Relaxed structures: BiSbSeTe2

In BiSbSeTe2, every Bi atom was replaced by Sc or As. Each began in the structure of BiSbSeTe2, and the atoms and the lattice relaxed within its symmetry.

BiSbSeTe2 (Imm2), unstable to distortion according to a learned potential, relaxed in r2SCAN (VASP):
{"group": "Imm2", "cell": {"a": 4.285, "b": 6.291, "c": 23.158}, "sites": [["Bi", "2b", 0, 0.5, 0.1042], ["Bi", "2b", 0, 0.5, 0.3009], ["Sb", "2b", 0, 0.5, 0.6923], ["Sb", "2b", 0, 0.5, 0.898], ["Se", "2a", 0, 0, 0.1149], ["Se", "2a", 0, 0, 0.6889], ["Te", "2a", 0, 0, 0.3032], ["Te", "2a", 0, 0, 0.4982], ["Te", "2a", 0, 0, 0.8948], ["Te", "2b", 0, 0.5, 0.5046]]}

BiSbSeTe2 (Imm2), unstable to distortion according to a learned potential, relaxed in PBEsol (VASP):
{"group": "Imm2", "cell": {"a": 4.382, "b": 6.195, "c": 21.961}, "sites": [["Bi", "2b", 0, 0.5, 0.1048], ["Bi", "2b", 0, 0.5, 0.2976], ["Sb", "2b", 0, 0.5, 0.6926], ["Sb", "2b", 0, 0.5, 0.8974], ["Se", "2a", 0, 0, 0.1106], ["Se", "2a", 0, 0, 0.6941], ["Te", "2a", 0, 0, 0.2997], ["Te", "2a", 0, 0, 0.4997], ["Te", "2a", 0, 0, 0.8965], ["Te", "2b", 0, 0.5, 0.5071]]}

ScSbSeTe2 (Imm2), unstable to distortion according to a learned potential, relaxed in r2SCAN (VASP):
{"group": "Imm2", "cell": {"a": 3.905, "b": 5.819, "c": 25.513}, "sites": [["Sb", "2b", 0, 0.5, 0.6991], ["Sb", "2b", 0, 0.5, 0.8948], ["Sc", "2b", 0, 0.5, 0.1177], ["Sc", "2b", 0, 0.5, 0.2767], ["Se", "2a", 0, 0, 0.1195], ["Se", "2a", 0, 0, 0.697], ["Te", "2a", 0, 0, 0.2977], ["Te", "2a", 0, 0, 0.5335], ["Te", "2a", 0, 0, 0.8601], ["Te", "2b", 0, 0.5, 0.5038]]}

AsSbSeTe2 (Imm2), unstable to distortion according to a learned potential, relaxed in r2SCAN (VASP):
{"group": "Imm2", "cell": {"a": 4.098, "b": 6.152, "c": 22.613}, "sites": [["As", "2b", 0, 0.5, 0.112], ["As", "2b", 0, 0.5, 0.3022], ["Sb", "2b", 0, 0.5, 0.6919], ["Sb", "2b", 0, 0.5, 0.9042], ["Se", "2a", 0, 0, 0.1136], ["Se", "2a", 0, 0, 0.684], ["Te", "2a", 0, 0, 0.3058], ["Te", "2a", 0, 0, 0.5074], ["Te", "2a", 0, 0, 0.8852], ["Te", "2b", 0, 0.5, 0.4938]]}
